Crystal record: Ga3Al2BN6 (Cm)

The starting structure is that of GaN (P6_3mc), with 1/6 of the Ga replaced by B and 1/3 of the Ga replaced by Al in one ordered arrangement.

The geometry is from PBEsol (VASP, 520 eV cutoff) under symmetry constraints. Single-point runs followed with the hybrid HSE06@PBE (GPAW). Values from the machine-learned potential SevenNet-0 follow a separate relaxation.

Computing times, on virtual CPUs of a shared server
Method | k-points | One run
PBEsol (VASP) | 8×8×4 | not given
rSCAN (GPAW) | 8×8×4 | 5.1 min on 8 CPUs
HSE06@PBE (GPAW) | 4×4×2 | 4.3 min on 2 CPUs
SevenNet-0 | n/a | under 1 s on 1 CPU
One run is the wall time to compute the 12-atom cell from scratch, at fixed geometry with those k-points, plus any analysis of its bands, orbitals and charges, which differs between methods.

A machine-learned potential finds that this structure, once disturbed, distorts and gains at least 30 meV per atom.

Property | Method and value
Band gap (eV) | PBEsol gives 2.97, HSE06@PBE gives 4.38
Formation energy (eV/atom) | PBEsol gives −0.876, SevenNet-0 gives −0.787
Volume per atom (Å³) | PBEsol gives 10.10, SevenNet-0 gives 10.29
Harmonic-mean electron mass (m_e) | PBEsol gives 0.276
Harmonic-mean hole mass (m_e) | PBEsol gives 0.78

In PBEsol the gap is direct; the valence edge is mainly N p; the conduction edge is mainly N s and Ga s.

At 0 K, SevenNet-0 finds it unstable, with imaginary vibration at the zone centre (down to 180i cm⁻¹).

The crystal is monoclinic (Cm). Its primitive cell in POSCAR format:
Ga3Al2BN6
1.0
0 -3.0548 0
-5.6135 1.5274 0.0172
1.9215 0 -7.0721
B N Al Ga
1 6 2 3
Direct
0.7797 0.5593 0.5692
0.2647 0.5294 0.4401
0.3234 0.6468 0.0175
0.9166 0.8332 0.7136
0.9854 0.9708 0.3516
0.5927 0.1854 0.0587
0.666 0.3319 0.6645
0.0615 0.1231 0.6047
0.4389 0.8777 0.8756
0.3841 0.7683 0.2896
0.113 0.226 0.2268
0.7241 0.4481 0.938